Crystal record: FeNiCu2 (P4mm)

The starting structure is a calculated one from the Alexandria database (agm003177206).

The geometry is from PBEsol (VASP, 520 eV cutoff) under symmetry constraints. Single-point runs followed with the hybrid HSE06 (VASP).

Computing times, on virtual CPUs of a shared Intel Xeon server
Method | k-points | One run
PBEsol (VASP) | 15×15×6 | not given
HSE06 (VASP) | 12×12×6 | not given
PBEsol+DMFT (w2dynamics) | 24×24×8 | 8.4 min on 16 CPUs
One run is the wall time to compute the 4-atom cell from scratch, at fixed geometry with those k-points, plus any analysis of its bands, orbitals and charges, which differs between methods. HSE06 (VASP) takes its exact exchange from every second k-point along each axis. DMFT's k-points and times are for primitive cells, which can have fewer atoms, and one run covers its bands and all the iterations of its loop.

The anisotropy is the energy with the spins across an axis, as a mean over such directions, less that with them along it. Here that axis is the crystal's main axis of symmetry. It is the spin-orbit part alone, with no dipolar or shape energy, for a perfectly ordered crystal at 0 K, from the magnetic force theorem on a finer k-mesh than the one listed (in the first method, 26×26×9). In tests on 17 metals, PBEsol gave the measured sign for 16, but came within a factor of two for only 10. HSE06 tends to make a metal's bands too wide and its moments too large, so a GGA is often nearer to measurement. Bulk FeNiCu2 was computed with parallel spins. At its relaxed geometry under PBEsol, the lower of two antiparallel starts ends within 15 meV per magnetic atom, so the true order is left open.

The crystal is tetragonal (P4mm). Its primitive cell in extended XYZ format, in Å:
4
Lattice="2.4932 0 0 0 2.4932 0 0 0 7.1112" pbc="T T T"
Fe 0 0 0
Ni 1.247 1.247 1.7
Cu 0 0 3.466
Cu 1.247 1.247 5.277

At 0 K, PBEsol finds no imaginary vibration at the zone centre. In PBEsol it is unstable against its elements.

Property | Method and value
Formation energy (eV/atom) | PBEsol gives 0.035
Spin moment per atom (μB) | PBEsol gives 0.73, HSE06 gives 0.92
Volume per atom (Å³) | PBEsol gives 11.05
Magnetocrystalline anisotropy (positive for an easy axis), in meV/atom | PBEsol gives 0.024

It has no band gap in PBEsol, and the states at the Fermi level are mainly Fe d and Ni d. It has none in HSE06 either. PBEsol in the program GPAW has no result, as it didn't converge within the allowed steps. r2SCAN in the program GPAW has no result, as it didn't converge within the allowed steps. Dynamical mean-field theory (PBEsol+DMFT in w2dynamics; U = 6.6 eV and J = 0.82 eV on Fe d; U = 8.5 eV and J = 0.93 eV on Ni d) describes the paramagnet at 600 K. Such results depend on U and J. The paramagnet is a bad metal, in which d electrons of Fe scatter too strongly to form quasiparticles, so it has no mass enhancement. It has unscreened d moments of up to 2.1 μB.